Relaxed structures: AlBN2

In AlBN2, every Al atom was replaced by Sc, In or Sb. Each began in the structure of AlBN2, and the atoms and the lattice relaxed within its symmetry.

AlBN2 (P-3m1), unstable to distortion according to a learned potential, relaxed in LDA (SIESTA):
{"group": "P-3m1", "cell": {"a": 2.847, "c": 12.901}, "sites": [["Al", "2c", 0, 0, 0.37], ["B", "2c", 0, 0, 0.1209], ["N", "2d", "1/3", "2/3", 0.3697], ["N", "2d", "1/3", "2/3", 0.8792]]}

InBN2 (P-3m1), unstable to distortion according to a learned potential, relaxed in LDA (SIESTA):
{"group": "P-3m1", "cell": {"a": 2.614, "c": 17.15}, "sites": [["B", "2c", 0, 0, 0.0923], ["In", "2c", 0, 0, 0.3045], ["N", "2d", "1/3", "2/3", 0.4793], ["N", "2d", "1/3", "2/3", 0.908]]}

SbBN2 (P-3m1), relaxed in rev-vdW-DF2 (Quantum ESPRESSO):
{"group": "P-3m1", "cell": {"a": 2.859, "c": 15.937}, "sites": [["B", "2c", 0, 0, 0.1042], ["N", "2d", "1/3", "2/3", 0.4106], ["N", "2d", "1/3", "2/3", 0.8961], ["Sb", "2c", 0, 0, 0.3364]]}

SbBN2 (P-3m1), relaxed in LDA (SIESTA):
{"group": "P-3m1", "cell": {"a": 2.846, "c": 15.162}, "sites": [["B", "2c", 0, 0, 0.1042], ["N", "2d", "1/3", "2/3", 0.4166], ["N", "2d", "1/3", "2/3", 0.8961], ["Sb", "2c", 0, 0, 0.3367]]}

ScBN2 (P-3m1), held on the lattice of AlBN2, relaxed in LDA (SIESTA):
{"group": "P-3m1", "cell": {"a": 2.847, "c": 12.902}, "sites": [["B", "2c", 0, 0, 0.1121], ["N", "2d", "1/3", "2/3", 0.298], ["N", "2d", "1/3", "2/3", 0.8915], ["Sc", "2c", 0, 0, 0.3714]]}
